Tetragonal CoRuCu4 from first principles

CoRuCu4 was derived from NiSi2 (Fm-3m) by replacing Ni by Co, then replacing 50% of the Co by Ru in an ordered pattern, then replacing Si by Cu.

The geometry is from PBEsol (420 eV cutoff) under symmetry constraints. Single-point runs followed with r2SCAN. Values from the machine-learned potential SevenNet-0 follow a separate relaxation.

Computing times, on virtual CPUs of a shared Intel Xeon (Granite Rapids) server
Method | k-points | One run
PBEsol | 9×9×6 | 1.8 min on 2 CPUs
r2SCAN | 9×9×6 | 81 s on 2 CPUs
SevenNet-0 | n/a | under 1 s on 1 CPU
One run is the wall time to compute the 6-atom cell from scratch, at fixed geometry with those k-points, plus any analysis of its bands, orbitals and charges, which differs between methods.

The cell's proportions changed by 29% as it relaxed. A machine-learned potential finds that this structure, once disturbed, distorts and gains at least 493 meV per atom. The density of states is a broadened average over interpolated bands, and can be 20% or more from the value at the Fermi level itself. Bulk CoRuCu4 was computed with parallel spins. At its relaxed geometry under PBEsol, the lower of two antiparallel starts ends about 20 meV per magnetic atom higher, and no other order was tried.

The crystal is tetragonal, P4/mmm (No. 123), with a = 3.437 Å, c = 6.966 Å. Its sites are Cu 4i (0, 1/2, 0.264); Ru 1a (0, 0, 0); Co 1d (1/2, 1/2, 1/2).

Property | PBEsol | SevenNet-0 | r2SCAN
Formation energy (eV/atom) | 0.850 | 0.701 | n/a
Spin moment per atom (μB) | 0.49 | n/a | 0.73
Volume per atom (Å³) | 13.71 | 14.68 | n/a
Density of states at E_F (states/eV per atom) | 1.37 | n/a | 0.65

It has no band gap in PBEsol, and the states at the Fermi level are mainly Co d and Ru d.

At 0 K, SevenNet-0 finds it unstable against strain. In PBEsol it is unstable against its elements.